Computed properties of CdTa2O6 (Imm2)

This crystal was modelled from ZnTa2O6 (Imm2) by replacing Zn by Cd.

Method
Structure relaxed by r2SCAN in our DFT code. Also run on that structure: the hybrid HSE06 (our DFT code). Relaxed separately: PBEsol (our DFT code) and the machine-learned potential MACE-MPA-0.

Computing times, on virtual CPUs of a shared Intel Xeon server
Method | k-points | One run
r2SCAN (our DFT code) | 7×7×7 | 2.6 min on 1 CPU
PBEsol (our DFT code) | 7×7×7 | 2.5 min on 1 CPU
r2SCAN+D3(BJ) (our DFT code) | 7×7×7 | 97 s on 1 CPU
HSE06 (our DFT code) | 4×4×4 | 2.7 min on 1 CPU
DD-RSH-CAM (our DFT code) | 4×4×4 | 3.1 min on 1 CPU
HSE06+BSE (VASP) | 6×6×6 | not given
MACE-MPA-0 | n/a | under 1 s on 1 CPU
One run is the wall time to compute the 9-atom cell from scratch, at fixed geometry with those k-points, plus any analysis of its bands, orbitals and charges, which differs between methods. One run of DD-RSH-CAM (our DFT code) leaves out the run for its permittivity. The time of a method with +BSE in its name includes its semilocal bands and screening, but not the run whose gap it borrows.

A static permittivity above about 25 can be sensitive to the pseudopotential for Ta. Programs then differ by 10 to 40%, and two that agree can share an error.

Properties
Band gap (eV): r2SCAN gives 3.20, HSE06 gives 4.21, PBEsol gives 2.73
Formation energy (eV/atom): r2SCAN gives −2.700, PBEsol gives −2.499, MACE-MPA-0 gives −2.618
Volume per atom (Å³): r2SCAN gives 12.84, PBEsol gives 12.79, MACE-MPA-0 gives 13.27
Mean static permittivity: r2SCAN gives 127.2, PBEsol gives 106.9
Bulk modulus (GPa): MACE-MPA-0 gives 166
Harmonic-mean hole mass (m_e): r2SCAN gives 1.97
Long-wavelength refractive index: r2SCAN gives 2.27, PBEsol gives 2.40
Highest TO phonon at Γ (cm⁻¹): r2SCAN gives 940, PBEsol gives 923, MACE-MPA-0 gives 890

In r2SCAN the gap is nearly direct; the valence edge is mainly O p; the conduction edge is mainly Ta d. Excitons were added by the Bethe-Salpeter equation (HSE06+BSE, in VASP), on PBEsol bands moved rigidly to the gap of HSE06. The equation's k-mesh and limited bands can put its refractive index 5% off, or 10% near the absorption edge. HSE06's gap is often 1 to 3 eV too narrow in a wide-gap crystal, and about 1 eV in a thin film, which puts the excitons too low by as much, and an index up to 15% too high. In HSE06+BSE, the mean refractive index at 589 nm is 2.44.

Stability
At 0 K, r2SCAN finds no imaginary vibration at the zone centre, though MACE-MPA-0 finds a vibration that is very soft or unstable.

Structure
The crystal is orthorhombic, Imm2 (No. 44), with a = 5.599 Å, b = 7.662 Å, c = 5.387 Å. Its sites are O 2a (0, 0, 0.426), 2b (1/2, 0, 0.121), 8e (0.263, 0.300, 0.307); Cd 2a (0, 0, 0.019); Ta 4d (0, 0.254, 0.532). Ta has 6 O at 1.94 to 2.03 Å; Cd has 5 O at 2.19 to 2.33 Å.